Relaxed structures: Sn4SSeTe2

Biaxial strain was applied to Sn4SSeTe2 in the (001) plane. Positive strain is tensile. Indices refer to the conventional cell of the ordered crystal (P2/m). The atoms and the rest of the lattice relaxed, so that the only stress is the imposed one.

Sn4SSeTe2 (P2/m), -3% biaxial strain in the (001) plane, relaxed in PBE (GPAW):
{"group": "P2/m", "cell": {"a": 7.299, "b": 4.231, "c": 7.754, "beta": 108.52}, "sites": [["S", "1c", 0, 0, 0.5], ["Se", "1b", 0, 0.5, 0], ["Sn", "2m", 0.229, 0, 0.2468], ["Sn", "2n", 0.2257, 0.5, 0.7366], ["Te", "1d", 0.5, 0, 0], ["Te", "1h", 0.5, 0.5, 0.5]]}

Sn4SSeTe2 (P2/m), -1.5% biaxial strain in the (001) plane, relaxed in PBE (GPAW):
{"group": "P2/m", "cell": {"a": 7.412, "b": 4.297, "c": 7.65, "beta": 109.03}, "sites": [["S", "1c", 0, 0, 0.5], ["Se", "1b", 0, 0.5, 0], ["Sn", "2m", 0.2293, 0, 0.2474], ["Sn", "2n", 0.2263, 0.5, 0.7369], ["Te", "1d", 0.5, 0, 0], ["Te", "1h", 0.5, 0.5, 0.5]]}

Sn4SSeTe2 (P2/m), +1.5% biaxial strain in the (001) plane, relaxed in PBE (GPAW):
{"group": "P2/m", "cell": {"a": 7.464, "b": 4.428, "c": 7.638, "beta": 110.02}, "sites": [["S", "1d", 0.5, 0, 0], ["Se", "1b", 0, 0.5, 0], ["Sn", "2m", 0.2489, 0, 0.2299], ["Sn", "2n", 0.2621, 0.5, 0.7725], ["Te", "1c", 0, 0, 0.5], ["Te", "1h", 0.5, 0.5, 0.5]]}

Sn4SSeTe2 (P2/m), +3% biaxial strain in the (001) plane, relaxed in PBE (GPAW):
{"group": "P2/m", "cell": {"a": 7.376, "b": 4.493, "c": 7.751, "beta": 110.55}, "sites": [["S", "1d", 0.5, 0, 0], ["Se", "1b", 0, 0.5, 0], ["Sn", "2m", 0.2499, 0, 0.2299], ["Sn", "2n", 0.2614, 0.5, 0.7719], ["Te", "1c", 0, 0, 0.5], ["Te", "1h", 0.5, 0.5, 0.5]]}

Sn4SSeTe2 (P2/m), +3% biaxial strain in the (001) plane, other dimensions held, relaxed in PBE (GPAW):
{"group": "P2/m", "cell": {"a": 7.584, "b": 4.493, "c": 7.751, "beta": 110.06}, "sites": [["S", "1d", 0.5, 0, 0], ["Se", "1b", 0, 0.5, 0], ["Sn", "2m", 0.249, 0, 0.2302], ["Sn", "2n", 0.2615, 0.5, 0.7718], ["Te", "1c", 0, 0, 0.5], ["Te", "1h", 0.5, 0.5, 0.5]]}
